Hf3ZrPt4Pd8 (I4/mmm)

This crystal was modelled from HfPtPd2 (P4/mmm) by replacing 25% of the Hf by Zr in an ordered pattern.

How was it computed?
r2SCAN: meta-GGA DFT (VASP), gave the structure
PBEsol: plane-wave DFT (Quantum ESPRESSO), relaxed for itself
PET-OMAD-S: machine-learned potential, relaxed for itself

Computing times, on virtual CPUs of a shared Intel Xeon server
Method | k-points | One run
r2SCAN (VASP) | 6×6×6 | not given
r2SCAN (GPAW) | 6×6×6 | 12 min on 8 CPUs
PBEsol (Quantum ESPRESSO) | 6×6×6 | not given
PET-OMAD-S | n/a | under 1 s on 1 CPU
One run is the wall time to compute the 16-atom cell from scratch, at fixed geometry with those k-points, plus any analysis of its bands, orbitals and charges, which differs between methods.

The density of states is a broadened average over interpolated bands, and can be 20% or more from the value at the Fermi level itself.

Where are the atoms?
The crystal is tetragonal (I4/mmm). Its primitive cell in extended XYZ format, in Å:
16
Lattice="3.9694 3.9694 4.0383 -3.9694 3.9694 -4.0383 -3.9694 3.9694 4.0383" pbc="T T T"
Pd 0 1.988 2.021
Pd -3.969 5.958 2.017
Pd -3.969 9.92 2.017
Pd 0 5.95 2.021
Pd -5.95 7.939 2.021
Pd -1.981 3.969 2.017
Pd -1.988 7.939 2.021
Pd 1.981 3.969 2.017
Zr 0 0 0
Hf -3.969 3.969 0
Hf 0 3.969 4.038
Hf 0 3.969 0
Pt -1.978 5.96 4.038
Pt -1.991 5.948 0
Pt -1.991 1.991 0
Pt -5.948 5.948 0

What is known of its stability?
At 0 K, PET-OMAD-S finds no imaginary vibration at the zone centre.

What does the calculation predict?
Method | Formation energy (eV/atom) | Volume per atom (Å³) | Bulk modulus (GPa) | Density of states within 0.4 eV of E_F (states/eV per atom)
r2SCAN | −0.992 | 15.91 | n/a | 0.36
PBEsol | −0.975 | 15.59 | n/a | 0.39
PET-OMAD-S | −0.970 | 15.60 | 196 | n/a

It has no band gap in r2SCAN.